Relaxed structures: InSb

In InSb, every In atom was replaced by Al or Ga. Each began in the structure of InSb, and the atoms and the lattice relaxed within its symmetry.

AlSb (Immm), relaxed in PBE (VASP):
{"group": "Immm", "cell": {"a": 3.359, "b": 4.871, "c": 5.704}, "sites": [["Al", "2b", 0, 0.5, 0.5], ["Sb", "2d", 0, 0.5, 0]]}

GaSb (Pmmn), relaxed in PBE (VASP):
{"group": "Pmmn", "origin": 2, "cell": {"a": 5.569, "b": 5.573, "c": 3.12}, "sites": [["Ga", "2a", 0.25, 0.25, 0.9979], ["Sb", "2b", 0.25, 0.75, 0.7447]]}

GaSb (Pmmn), held on the lattice of InSb, relaxed in PBE (VASP):
{"group": "Pmmn", "origin": 2, "cell": {"a": 5.63, "b": 6.133, "c": 3.266}, "sites": [["Ga", "2a", 0.25, 0.25, 0.7552], ["Sb", "2b", 0.25, 0.75, 0.7532]]}
